Relaxed structures from a DFT study of interstitial Cr in InSb (F-43m)

They can include metastable forms and reference structures, such as a clean host or a free molecule. Learned potentials proposed many of the starting structures, and made any amorphous part.

A periodic cell (27 In and 27 Sb atoms), relaxed in DD-RSH-CAM:
54
Lattice="9.7811 0 -9.7811 0 9.7811 -9.7811 9.7811 9.7811 0" pbc="T T T"
In 16.294 16.3 -19.551
In 9.761 9.788 -19.526
Sb 11.403 11.422 -17.915
Sb 14.666 14.65 -17.939
Sb 17.912 17.931 -17.91
In 9.8 13.073 -16.275
In 13.057 16.301 -16.304
In 19.544 16.291 -16.292
Sb 11.397 8.143 -14.671
Sb 8.164 11.433 -14.657
Sb 14.661 11.391 -14.675
Sb 17.922 14.636 -14.68
Sb 14.677 17.937 -14.667
Sb 11.43 14.696 -14.643
In 16.306 16.286 -13.052
In 13.038 6.525 -13.036
In 9.784 9.785 -13.036
In 16.301 9.781 -13.034
In 13.052 13.035 -13.036
In 9.777 16.312 -13.02
In 13.03 19.55 -13.038
Sb 11.409 4.881 -11.416
Sb 8.154 8.137 -11.421
Sb 14.669 8.151 -11.404
Sb 4.888 11.402 -11.42
Sb 11.413 11.413 -11.407
Sb 17.926 11.411 -11.4
Sb 8.147 14.672 -11.397
Sb 14.67 14.675 -11.405
Sb 11.393 17.948 -11.387
In 6.533 3.28 -9.768
In 9.791 6.521 -9.782
In 6.504 9.751 -9.8
In 13.05 9.792 -9.772
In 3.253 13.022 -9.79
In 9.765 13.021 -9.773
In 13.018 16.29 -9.78
Sb 4.873 8.139 -8.156
Sb 11.422 8.149 -8.151
Sb 8.134 11.373 -8.161
Sb 8.163 4.905 -8.136
Sb 14.677 11.426 -8.145
Sb 11.388 14.659 -8.146
In 6.524 0.028 -6.499
In 3.255 3.265 -6.516
In 6.512 6.527 -6.518
In 3.245 9.767 -6.525
In 9.778 9.764 -6.521
In 6.51 13.008 -6.534
Sb 4.886 4.894 -4.886
Sb 8.144 8.147 -4.885
Sb 11.408 11.399 -4.897
In 6.518 3.269 -3.252
In 9.783 13.023 -3.257
